Relaxed structures: SnO2

In SnO2, every Sn atom was replaced by Ti or Ge. Each began in the structure of SnO2, and the atoms and the lattice relaxed within its symmetry.

TiO2 (P3221), held on the lattice of SnO2, relaxed in PBE (VASP):
{"group": "P3_221", "cell": {"a": 5.465, "c": 6.381}, "sites": [["O", "6c", 0.1471, 0.7309, 0.5427], ["Ti", "3a", 0, 0.4692, "1/3"]]}
